Relaxed structures: KAs4O6Cl

In KAs4O6Cl, every Cl atom was replaced by Br or I. Each began in the structure of KAs4O6Cl, and the atoms and the lattice relaxed within its symmetry.

KAs4O6Cl (P6/mmm), relaxed in vdW-DF3-opt2 (Quantum ESPRESSO):
{"group": "P6/mmm", "cell": {"a": 5.32, "c": 8.752}, "sites": [["As", "4h", "1/3", "2/3", 0.2952], ["Cl", "1b", 0, 0, 0.5], ["K", "1a", 0, 0, 0], ["O", "6i", 0, 0.5, 0.1796]]}

KAs4O6Br (P6/mmm), relaxed in vdW-DF3-opt2 (Quantum ESPRESSO):
{"group": "P6/mmm", "cell": {"a": 5.334, "c": 8.813}, "sites": [["As", "4h", "1/3", "2/3", 0.2928], ["Br", "1b", 0, 0, 0.5], ["K", "1a", 0, 0, 0], ["O", "6i", 0, 0.5, 0.1782]]}

KAs4O6I (P6/mmm), relaxed in vdW-DF3-opt2 (Quantum ESPRESSO):
{"group": "P6/mmm", "cell": {"a": 5.358, "c": 8.991}, "sites": [["As", "4h", "1/3", "2/3", 0.2867], ["I", "1b", 0, 0, 0.5], ["K", "1a", 0, 0, 0], ["O", "6i", 0, 0.5, 0.1745]]}

KAs4O6Br (P6/mmm), held on the lattice of KAs4O6Cl, relaxed in vdW-DF3-opt2 (Quantum ESPRESSO):
{"group": "P6/mmm", "cell": {"a": 5.32, "c": 8.752}, "sites": [["As", "4h", "1/3", "2/3", 0.2928], ["Br", "1b", 0, 0, 0.5], ["K", "1a", 0, 0, 0], ["O", "6i", 0, 0.5, 0.1772]]}
